Relaxed structures: ZnGeP2

In ZnGeP2, one Zn atom in 8 was replaced by Si or Se. All runs used one cell of 32 atoms, in which the atoms and the lattice relaxed.

Si substituting for Zn in ZnGeP2 (I-42d), 1 in 8, relaxed in r2SCAN (our DFT code):
{"group": "I-4", "cell": {"a": 7.749, "c": 21.209}, "sites": [["Ge", "4e", 0, 0, 0.2464], ["Ge", "4f", 0, 0.5, 0.5005], ["Ge", "8g", 0.2426, 0.7502, 0.6245], ["P", "8g", 0.0003, 0.7586, 0.4402], ["P", "8g", 0.0006, 0.7533, 0.6893], ["P", "8g", 0.0031, 0.2523, 0.9373], ["P", "8g", 0.0036, 0.7462, 0.1847], ["Si", "2b", 0, 0, 0.5], ["Zn", "2a", 0, 0, 0], ["Zn", "2c", 0, 0.5, 0.25], ["Zn", "2d", 0, 0.5, 0.75], ["Zn", "8g", 0.246, 0.2518, 0.6247]]}

Si substituting for Zn in ZnGeP2 (I-42d), 1 in 8, relaxed in PBEsol (our DFT code):
{"group": "I-4", "cell": {"a": 7.72, "c": 21.14}, "sites": [["Ge", "4e", 0, 0, 0.2462], ["Ge", "4f", 0, 0.5, 0.5006], ["Ge", "8g", 0.2425, 0.75, 0.6245], ["P", "8g", 0.0006, 0.2477, 0.6895], ["P", "8g", 0.0016, 0.7581, 0.4399], ["P", "8g", 0.0017, 0.2509, 0.9373], ["P", "8g", 0.0023, 0.7449, 0.1846], ["Si", "2b", 0, 0, 0.5], ["Zn", "2a", 0, 0, 0], ["Zn", "2c", 0, 0.5, 0.25], ["Zn", "2d", 0, 0.5, 0.75], ["Zn", "8g", 0.2456, 0.2517, 0.6248]]}

Si substituting for Zn in ZnGeP2 (I-42d), 1 in 8, relaxed in r2SCAN+SOC (our DFT code):
{"group": "I-4", "cell": {"a": 7.748, "c": 21.208}, "sites": [["Ge", "4e", 0, 0, 0.2465], ["Ge", "4f", 0, 0.5, 0.5005], ["Ge", "8g", 0.2426, 0.7501, 0.6245], ["P", "8g", 0.0003, 0.7586, 0.4402], ["P", "8g", 0.0006, 0.7533, 0.6893], ["P", "8g", 0.0031, 0.2523, 0.9373], ["P", "8g", 0.0036, 0.7462, 0.1847], ["Si", "2b", 0, 0, 0.5], ["Zn", "2a", 0, 0, 0], ["Zn", "2c", 0, 0.5, 0.25], ["Zn", "2d", 0, 0.5, 0.75], ["Zn", "8g", 0.246, 0.2518, 0.6247]]}

Si substituting for Zn in ZnGeP2 (I-42d), 1 in 8, relaxed in LDA (CP2K):
{"group": "I-4", "cell": {"a": 7.653, "c": 20.935}, "sites": [["Ge", "4e", 0, 0, 0.2463], ["Ge", "4f", 0, 0.5, 0.5007], ["Ge", "8g", 0.2427, 0.75, 0.6245], ["P", "8g", 0, 0.2472, 0.6894], ["P", "8g", 0.001, 0.757, 0.4399], ["P", "8g", 0.0022, 0.2514, 0.9373], ["P", "8g", 0.0027, 0.7456, 0.1847], ["Si", "2b", 0, 0, 0.5], ["Zn", "2a", 0, 0, 0], ["Zn", "2c", 0, 0.5, 0.25], ["Zn", "2d", 0, 0.5, 0.75], ["Zn", "8g", 0.2458, 0.2517, 0.6247]]}

Se substituting for Zn in ZnGeP2 (I-42d), 1 in 8, relaxed in r2SCAN (our DFT code):
32
Lattice="5.4649 5.4319 -0.0686 -5.521 5.4878 -0.0439 5.4686 -0.1389 10.7776" pbc="T T T"
Ge -2.693 8.223 -0.075
Ge 2.619 8.162 -0.091
Zn -0.122 5.461 -0.031
Zn 0.023 0.013 0.063
P 1.996 4.712 0.814
P -1.5 6.794 1.346
P 3.946 6.784 1.314
P 1.296 9.514 1.289
Se -0.421 3.333 2.216
Zn -0.056 8.126 2.636
Ge -2.929 5.508 2.728
Ge 2.782 5.39 2.839
P -1.592 4.075 4.019
P 1.269 6.693 4.02
P 1.205 1.277 4.087
P 4.112 3.961 4.097
Zn 2.691 2.552 5.377
Ge -0.048 5.324 5.371
Ge 5.511 5.294 5.409
Zn 2.664 7.988 5.396
P 4.094 1.193 6.744
P 1.347 3.997 6.684
P 4.121 6.67 6.698
P 6.811 3.905 6.769
Ge 5.477 8.085 7.959
Ge 5.461 2.541 8.102
Zn 8.201 5.284 8.088
Zn 2.711 5.351 8.074
P 6.747 6.697 9.322
P 4.13 9.391 9.321
P 4.047 3.89 9.408
P 1.33 6.735 9.438

Se substituting for Zn in ZnGeP2 (I-42d), 1 in 8, relaxed in PBEsol (our DFT code):
32
Lattice="5.424 5.4051 -0.0705 -5.4802 5.4613 -0.0426 5.4247 -0.1394 10.7517" pbc="T T T"
Ge 2.607 8.113 -0.089
Ge -2.68 8.183 -0.073
Zn -0.137 5.414 -0.006
Zn 0.026 0.012 0.069
P 2.018 4.747 0.779
P 3.939 6.745 1.31
P -1.485 6.759 1.348
P 1.278 9.462 1.285
Se -0.384 3.356 2.18
Zn -0.055 8.086 2.628
Ge -2.918 5.486 2.726
Ge 2.763 5.359 2.851
P 1.137 1.302 4.042
P -1.575 4.046 4.007
P 1.253 6.676 4.016
P 4.079 3.913 4.099
Zn 2.645 2.521 5.35
Ge -0.054 5.295 5.364
Ge 5.472 5.262 5.397
Zn 2.656 7.946 5.377
P 4.032 1.183 6.725
P 6.784 3.883 6.75
P 1.354 3.975 6.669
P 4.079 6.632 6.686
Ge 5.44 8.043 7.944
Ge 5.415 2.525 8.072
Zn 2.688 5.325 8.056
Zn 8.136 5.257 8.081
P 6.684 6.635 9.316
P 4.098 9.357 9.305
P 4.011 3.879 9.38
P 1.312 6.686 9.412

Se substituting for Zn in ZnGeP2 (I-42d), 1 in 8, relaxed in r2SCAN+SOC (our DFT code):
32
Lattice="5.4647 5.4314 -0.0685 -5.521 5.4876 -0.0431 5.4678 -0.1382 10.7778" pbc="T T T"
Ge -2.694 8.222 -0.075
Ge 2.619 8.161 -0.09
Zn -0.122 5.46 -0.03
Zn 0.024 0.013 0.062
P 1.996 4.71 0.814
P -1.499 6.794 1.346
P 3.947 6.783 1.314
P 1.296 9.513 1.29
Se -0.421 3.332 2.218
Zn -0.057 8.126 2.636
Ge -2.929 5.508 2.728
Ge 2.781 5.39 2.838
P -1.594 4.077 4.022
P 1.269 6.693 4.021
P 1.207 1.277 4.088
P 4.112 3.962 4.097
Zn 2.691 2.553 5.378
Ge -0.049 5.324 5.371
Ge 5.51 5.294 5.409
Zn 2.662 7.988 5.398
P 4.094 1.194 6.745
P 1.346 3.998 6.684
P 4.12 6.671 6.699
P 6.809 3.905 6.77
Ge 5.476 8.085 7.959
Ge 5.46 2.541 8.103
Zn 8.2 5.284 8.088
Zn 2.71 5.35 8.074
P 6.746 6.697 9.323
P 4.129 9.391 9.321
P 4.047 3.89 9.409
P 1.329 6.735 9.438

Se substituting for Zn in ZnGeP2 (I-42d), 1 in 8, relaxed in LDA (CP2K):
32
Lattice="5.3801 5.3608 -0.0696 -5.4335 5.4142 -0.0398 5.3774 -0.1345 10.6507" pbc="T T T"
Ge 2.59 8.047 -0.085
Ge -2.652 8.111 -0.071
Zn -0.136 5.368 -0.005
Zn 0.029 0.013 0.064
P 1.983 4.679 0.793
P -1.475 6.703 1.339
P 3.911 6.687 1.295
P 1.274 9.382 1.274
Se -0.354 3.325 2.163
Zn -0.052 8.018 2.608
Ge -2.893 5.436 2.702
Ge 2.744 5.318 2.822
P 1.126 1.288 3.997
P -1.565 4.021 3.981
P 1.246 6.616 3.98
P 4.045 3.889 4.06
Zn 2.62 2.506 5.297
Ge 5.426 5.224 5.343
Ge -0.055 5.256 5.317
Zn 2.633 7.888 5.331
P 1.331 3.941 6.608
P 4.049 6.58 6.623
P 4.001 1.18 6.662
P 6.716 3.858 6.688
Ge 5.393 7.974 7.873
Ge 5.367 2.511 7.997
Zn 8.067 5.218 8.004
Zn 2.662 5.282 7.977
P 6.63 6.589 9.234
P 4.065 9.276 9.218
P 3.974 3.847 9.291
P 1.303 6.64 9.323
